Relaxed structures: Ta2N2PCl

Biaxial strain was applied to Ta2N2PCl in the (010) plane. Positive strain is tensile. Indices refer to the conventional cell of the ordered crystal (Pc). The atoms and the rest of the lattice relaxed, so that the only stress is the imposed one.

Ta2N2PCl (Pc), -2% biaxial strain in the (010) plane, relaxed in PBE (VASP):
{"group": "Pc", "cell": {"a": 5.891, "b": 5.397, "c": 5.452, "beta": 102.12}, "sites": [["Cl", "2a", 0.0634, 0.0047, 0.9025], ["N", "2a", 0.435, 0.499, 0.9802], ["N", "2a", 0.5544, 0.0014, 0.0072], ["P", "2a", 0.9481, 0.4826, 0.6156], ["Ta", "2a", 0.3566, 0.2301, 0.7123], ["Ta", "2a", 0.6425, 0.2845, 0.2822]]}

Ta2N2PCl (Pc), -1% biaxial strain in the (010) plane, relaxed in PBE (VASP):
{"group": "Pc", "cell": {"a": 5.951, "b": 5.364, "c": 5.508, "beta": 102.12}, "sites": [["Cl", "2a", 0.0677, 0.006, 0.9039], ["N", "2a", 0.4344, 0.4992, 0.9798], ["N", "2a", 0.5546, 0.0016, 0.0071], ["P", "2a", 0.945, 0.4825, 0.6147], ["Ta", "2a", 0.3573, 0.2301, 0.7123], ["Ta", "2a", 0.641, 0.2856, 0.2822]]}

Ta2N2PCl (Pc), +1% biaxial strain in the (010) plane, relaxed in PBE (VASP):
{"group": "Pc", "cell": {"a": 6.071, "b": 5.304, "c": 5.619, "beta": 102.12}, "sites": [["Cl", "2a", 0.0771, 0.0081, 0.9062], ["N", "2a", 0.4328, 0.4997, 0.979], ["N", "2a", 0.5555, 0.0019, 0.0074], ["P", "2a", 0.9381, 0.4825, 0.6126], ["Ta", "2a", 0.3592, 0.23, 0.7126], ["Ta", "2a", 0.6373, 0.2873, 0.2823]]}

Ta2N2PCl (Pc), +2% biaxial strain in the (010) plane, relaxed in PBE (VASP):
{"group": "Pc", "cell": {"a": 6.131, "b": 5.276, "c": 5.675, "beta": 102.12}, "sites": [["Cl", "2a", 0.0819, 0.0091, 0.9073], ["N", "2a", 0.4319, 0.4999, 0.9785], ["N", "2a", 0.556, 0.0021, 0.0076], ["P", "2a", 0.9344, 0.4827, 0.6115], ["Ta", "2a", 0.3604, 0.2301, 0.7127], ["Ta", "2a", 0.6354, 0.2879, 0.2824]]}

Ta2N2PCl (Pc), +2% biaxial strain in the (010) plane, other dimensions held, relaxed in PBE (VASP):
{"group": "Pc", "cell": {"a": 6.131, "b": 5.333, "c": 5.675, "beta": 102.12}, "sites": [["Cl", "2a", 0.0831, 0.008, 0.9071], ["N", "2a", 0.4324, 0.5, 0.9785], ["N", "2a", 0.5557, 0.0021, 0.0073], ["P", "2a", 0.9332, 0.4815, 0.6115], ["Ta", "2a", 0.3614, 0.2307, 0.713], ["Ta", "2a", 0.6342, 0.2873, 0.2825]]}
